Relaxed structures: GeTiO4

In GeTiO4, every O atom was replaced by S or Se. Each began in the structure of GeTiO4, and the atoms and the lattice relaxed within its symmetry.

GeTiSe4 (Cmmm), unstable to distortion according to a learned potential, relaxed in PBE (VASP):
{"group": "Cmmm", "cell": {"a": 8.553, "b": 8.786, "c": 3.797}, "sites": [["Ge", "2b", 0, 0.5, 0], ["Se", "4h", 0.1983, 0.5, 0.5], ["Se", "4i", 0, 0.1916, 0], ["Ti", "2d", 0, 0, 0.5]]}
